Relaxed structures from a DFT study of H on N's site in BN (F-43m); H relaxed off the site, like an interstitial beside a vacancy

They can include metastable forms, forms that only their symmetry keeps from distorting, and reference structures, such as a clean host or a free molecule. Many lattices were held, and may come from another functional.

A supercell with the defect (32 B, 1 H and 31 N atoms, charge -2), relaxed in r2SCAN:
64
Lattice="0 7.2267 0 -7.2267 0 0 0 0 7.2267" pbc="T T T"
B -5.401 5.404 0.002
B -1.773 5.455 0.038
N -2.711 0.898 0.898
N -4.513 2.715 0.893
N -0.943 2.745 0.906
N -6.325 4.512 0.9
N -2.719 4.51 0.905
N -4.489 6.281 0.904
B -6.281 0.969 0.969
N -0.938 6.276 0.98
B -3.622 1.794 1.794
B -0.074 1.825 1.824
B -5.431 3.601 1.8
B -1.822 3.62 1.8
B -3.605 5.407 1.803
B -0.028 5.434 1.805
B -5.423 7.151 1.814
B -1.783 7.205 1.795
N -4.513 0.894 2.714
N -0.943 0.906 2.744
N -6.335 2.725 2.725
N -2.724 2.708 2.707
N -4.52 4.507 2.71
N -0.913 4.504 2.727
N -6.323 6.282 2.743
N -2.723 6.317 2.726
B -0.003 -0.001 3.61
B -5.431 1.801 3.601
B -1.822 1.8 3.62
B -3.619 3.608 3.608
B -0.012 3.614 3.613
B -5.428 5.408 3.616
B -1.808 5.424 3.618
B -3.61 7.226 3.612
N -6.325 0.901 4.511
N -2.719 0.906 4.509
N -4.52 2.71 4.506
N -0.913 2.728 4.504
N -6.323 4.512 4.511
N -2.713 4.52 4.52
N -4.508 6.317 4.512
N -0.898 6.326 4.526
B -5.401 0.002 5.403
B -3.605 1.804 5.407
B -0.028 1.805 5.434
B -5.428 3.616 5.407
B -1.808 3.618 5.424
B -7.218 5.409 5.409
B -3.6 5.427 5.427
B -1.773 0.038 5.455
N -4.489 0.905 6.281
N -0.937 0.98 6.276
N -6.323 2.744 6.281
N -2.723 2.726 6.317
N -4.508 4.512 6.317
N -0.898 4.527 6.325
N -6.256 6.272 6.271
N -2.697 6.331 6.331
H -6.932 6.832 6.83
B -3.609 -0.001 7.226
B -5.423 1.814 7.151
B -1.783 1.795 7.204
B -3.61 3.612 7.225
B -0.003 3.61 7.226

A supercell with the defect (108 B, 1 H and 107 N atoms, charge -2), relaxed in r2SCAN:
216
Lattice="0 10.84 0 -10.84 0 0 0 0 10.84" pbc="T T T"
B -3.594 0.006 0.005
B -7.228 3.612 -0.001
B -9.034 5.416 -0.001
B -5.418 5.42 0
B -1.807 5.424 0
B -10.835 7.235 0.004
B -3.608 7.232 0.008
B -9.012 9.017 0.003
B -5.412 9.034 0.002
B -1.768 9.073 0.044
N -6.326 0.9 0.9
N -2.706 0.903 0.903
N -8.121 2.721 0.895
N -4.519 2.71 0.901
N -0.945 2.751 0.906
N -9.938 4.517 0.902
N -6.32 4.519 0.901
N -2.725 4.531 0.903
N -8.127 6.319 0.903
N -4.519 6.321 0.905
N -0.904 6.324 0.905
N -9.932 8.124 0.904
N -6.309 8.116 0.904
N -2.719 8.118 0.912
N -8.096 9.89 0.904
N -4.515 9.935 0.906
B -9.895 0.969 0.969
N -0.936 9.887 0.987
B -7.242 1.799 1.798
B -3.603 1.8 1.799
B -0.074 1.827 1.827
B -9.042 3.601 1.801
B -5.422 3.609 1.804
B -1.82 3.622 1.797
B -7.228 5.416 1.806
B -3.618 5.422 1.806
B -0.002 5.418 1.806
B -9.037 7.228 1.806
B -5.416 7.222 1.807
B -1.809 7.229 1.814
B -7.216 9.019 1.801
B -3.609 9.032 1.814
B -0.024 9.05 1.809
B -9.037 10.762 1.816
B -5.42 10.838 1.804
B -1.777 10.82 1.797
N -8.121 0.895 2.72
N -4.519 0.901 2.71
N -9.945 2.731 2.731
N -6.325 2.708 2.708
N -2.72 2.714 2.714
N -8.13 4.516 2.71
N -4.521 4.516 2.711
N -0.91 4.524 2.714
N -9.937 6.32 2.713
N -6.323 6.319 2.712
N -2.717 6.319 2.716
N -8.126 8.118 2.715
N -4.52 8.124 2.716
N -0.91 8.104 2.736
N -6.319 9.93 2.712
N -2.73 9.929 2.732
N -0.944 0.906 2.75
N -9.936 9.891 2.751
B -7.228 -0.001 3.611
B -9.042 1.802 3.601
B -5.422 1.804 3.609
B -1.82 1.797 3.622
B -7.23 3.609 3.609
B -3.616 3.61 3.61
B -0.001 3.616 3.616
B -9.035 5.417 3.612
B -5.422 5.417 3.612
B -1.81 5.419 3.615
B -7.228 7.223 3.612
B -3.615 7.226 3.616
B -0.007 7.221 3.62
B -9.043 9.02 3.623
B -5.42 9.032 3.615
B -1.811 9.029 3.616
B -3.616 10.833 3.617
B -0.005 10.837 3.604
N -9.938 0.902 4.517
N -6.32 0.901 4.519
N -2.724 0.903 4.531
N -8.13 2.709 4.516
N -4.521 2.711 4.516
N -0.91 2.714 4.524
N -9.938 4.523 4.523
N -6.325 4.516 4.516
N -2.715 4.518 4.518
N -8.129 6.32 4.518
N -4.519 6.322 4.52
N -0.907 6.319 4.526
N -9.937 8.115 4.532
N -6.322 8.126 4.519
N -2.715 8.125 4.527
N -8.127 9.93 4.522
N -4.521 9.933 4.525
N -0.908 9.932 4.525
B -9.034 -0.001 5.416
B -5.418 0 5.42
B -1.807 0 5.424
B -7.228 1.806 5.416
B -3.618 1.806 5.422
B -0.002 1.806 5.418
B -9.035 3.612 5.417
B -5.422 3.612 5.417
B -1.809 3.615 5.419
B -7.227 5.418 5.418
B -3.614 5.421 5.421
B -0.003 5.421 5.421
B -9.035 7.222 5.422
B -5.419 7.227 5.421
B -1.808 7.228 5.425
B -7.225 9.033 5.419
B -3.612 9.034 5.426
B -0.001 9.032 5.422
N -8.127 0.903 6.32
N -4.519 0.905 6.322
N -0.904 0.905 6.325
N -9.937 2.713 6.32
N -6.323 2.712 6.319
N -2.717 2.716 6.319
N -8.129 4.518 6.32
N -4.519 4.52 6.322
N -0.907 4.525 6.319
N -9.936 6.322 6.322
N -6.322 6.323 6.323
N -2.712 6.327 6.327
N -8.125 8.125 6.321
N -4.515 8.13 6.328
N -0.904 8.13 6.329
N -9.933 9.934 6.322
N -6.317 9.934 6.322
N -2.709 9.937 6.33
B -10.835 0.004 7.235
B -3.608 0.008 7.232
B -9.037 1.806 7.228
B -5.416 1.807 7.222
B -1.809 1.815 7.229
B -7.228 3.612 7.223
B -3.615 3.617 7.225
B -0.007 3.62 7.221
B -9.035 5.422 7.222
B -5.419 5.421 7.227
B -1.808 5.425 7.228
B -10.838 7.225 7.225
B -7.223 7.226 7.226
B -3.609 7.233 7.233
B -9.027 9.031 7.22
B -5.412 9.036 7.23
B -1.799 9.044 7.239
B -7.219 10.838 7.22
N -9.932 0.904 8.125
N -6.31 0.904 8.116
N -2.719 0.912 8.119
N -8.126 2.715 8.119
N -4.52 2.716 8.124
N -0.91 2.736 8.104
N -9.937 4.531 8.115
N -6.322 4.519 8.126
N -2.715 4.527 8.126
N -8.125 6.321 8.125
N -4.515 6.327 8.13
N -0.904 6.329 8.13
N -9.929 8.118 8.118
N -6.316 8.128 8.128
N -2.704 8.137 8.137
N -8.114 9.93 8.113
N -4.509 9.938 8.133
N -0.89 9.942 8.137
B -9.012 0.003 9.018
B -5.412 0.002 9.033
B -7.216 1.801 9.019
B -3.609 1.814 9.032
B -9.043 3.623 9.02
B -5.42 3.615 9.031
B -1.811 3.616 9.029
B -7.225 5.419 9.032
B -3.612 5.426 9.034
B -0.001 5.422 9.032
B -9.027 7.22 9.031
B -5.412 7.23 9.036
B -1.799 7.239 9.044
B -10.824 9.024 9.024
B -7.218 9.03 9.03
B -3.593 9.048 9.048
B -1.767 0.043 9.074
B -0.024 1.809 9.05
N -8.096 0.903 9.891
N -4.515 0.906 9.935
N -0.936 0.987 9.888
N -6.319 2.712 9.931
N -2.73 2.732 9.93
N -9.936 2.751 9.892
N -8.127 4.522 9.931
N -4.521 4.525 9.934
N -0.908 4.525 9.932
N -9.933 6.322 9.934
N -6.317 6.322 9.934
N -2.709 6.329 9.937
N -8.114 8.113 9.931
N -4.509 8.133 9.939
N -0.89 8.136 9.942
N -9.862 9.881 9.882
N -6.316 9.932 9.932
N -2.696 9.949 9.949
H -10.539 10.44 10.445
B -9.036 1.818 10.763
B -5.42 1.804 10.838
B -1.777 1.798 10.82
B -3.616 3.617 10.833
B -0.005 3.605 10.837
B -7.218 7.219 10.838
B -7.235 10.836 10.835

A supercell with the defect (32 B, 1 H and 31 N atoms, charge -2), relaxed in HSE06 with r2SCAN's correction to the forces for the k-mesh:
64
Lattice="0 7.1949 0 -7.1949 0 0 0 0 7.1949" pbc="T T T"
B -3.589 0.002 0
B -7.193 3.596 0
B -3.59 3.598 0
B -5.374 5.382 0.003
B -1.762 5.432 0.038
N -2.696 0.895 0.897
N -4.491 2.702 0.891
N -0.936 2.733 0.905
N -6.294 4.492 0.9
N -2.704 4.491 0.903
N -4.466 6.255 0.903
B -6.259 0.96 0.958
N -0.929 6.251 0.978
B -3.602 1.788 1.786
B -0.072 1.822 1.821
B -5.403 3.587 1.793
B -1.809 3.607 1.794
B -3.584 5.386 1.797
B -0.021 5.411 1.799
B -5.392 7.119 1.809
B -1.772 7.177 1.789
N -4.491 0.889 2.704
N -0.937 0.903 2.735
N -6.305 2.712 2.714
N -2.709 2.696 2.698
N -4.497 4.487 2.7
N -0.906 4.485 2.718
N -6.292 6.254 2.734
N -2.708 6.29 2.716
B -7.193 0.002 3.594
B -3.59 0.001 3.597
B -5.403 1.794 3.585
B -1.809 1.796 3.606
B -3.598 3.595 3.593
B -0.006 3.6 3.599
B -5.398 5.385 3.601
B -1.795 5.403 3.603
N -6.294 0.898 4.494
N -2.704 0.901 4.493
N -4.497 2.698 4.489
N -0.906 2.716 4.487
N -6.292 4.492 4.494
N -2.698 4.5 4.502
N -4.485 6.29 4.494
N -0.891 6.298 4.509
B -5.373 0.005 5.38
B -1.762 0.039 5.43
B -3.583 1.798 5.384
B -0.021 1.801 5.409
B -5.398 3.603 5.384
B -1.795 3.604 5.401
B -7.181 5.388 5.386
B -3.58 5.406 5.404
N -6.227 6.245 6.247
N -4.466 0.901 6.256
N -0.928 0.975 6.254
N -6.292 2.732 6.256
N -2.708 2.714 6.292
N -4.485 4.492 6.292
N -0.891 4.507 6.3
N -2.682 6.304 6.306
H -6.906 6.803 6.801
B -5.392 1.811 7.117
B -1.772 1.791 7.175

A supercell with the defect (32 B, 1 H and 31 N atoms, charge -2), relaxed in PBEsol with r2SCAN's correction to the forces for the k-mesh:
64
Lattice="0 7.2134 0 -7.2134 0 0 0 0 7.2134" pbc="T T T"
B -3.598 0.002 0
B -7.211 3.605 0
B -3.6 3.607 -0.001
B -5.388 5.397 0.002
B -1.765 5.446 0.036
N -2.702 0.897 0.9
B -6.289 0.952 0.949
N -4.504 2.707 0.893
N -0.939 2.741 0.908
N -6.31 4.504 0.902
N -2.711 4.503 0.905
N -4.478 6.271 0.905
N -0.928 6.27 0.978
B -3.612 1.793 1.791
B -0.071 1.827 1.824
B -5.416 3.595 1.797
B -1.814 3.617 1.799
B -3.592 5.4 1.801
B -0.019 5.425 1.803
B -5.409 7.138 1.81
B -1.775 7.197 1.794
N -4.504 0.891 2.709
N -0.939 0.906 2.743
N -6.321 2.718 2.72
N -2.716 2.703 2.705
N -4.509 4.498 2.707
N -0.908 4.497 2.725
N -6.308 6.27 2.741
N -2.714 6.307 2.722
B -7.211 0.002 3.603
B -3.6 0.001 3.605
B -5.416 1.799 3.593
B -1.813 1.8 3.615
B -3.607 3.604 3.602
B -0.005 3.609 3.607
B -5.411 5.399 3.61
B -1.799 5.417 3.612
N -6.31 0.9 4.506
N -2.71 0.903 4.505
N -4.509 2.704 4.5
N -0.908 2.722 4.499
N -6.308 4.503 4.505
N -2.704 4.511 4.514
N -4.496 6.306 4.506
N -0.893 6.315 4.521
B -5.388 0.004 5.396
B -1.764 0.038 5.445
B -3.593 1.803 5.398
B -0.018 1.806 5.423
B -5.411 3.612 5.397
B -1.799 3.614 5.415
B -7.199 5.403 5.401
B -3.588 5.42 5.418
N -4.478 0.903 6.273
N -0.926 0.977 6.273
N -6.308 2.74 6.272
N -2.714 2.72 6.309
N -4.496 4.504 6.308
N -0.893 4.518 6.317
N -6.243 6.262 6.264
N -2.688 6.32 6.322
H -6.937 6.829 6.837
B -5.408 1.814 7.137
B -1.776 1.797 7.195
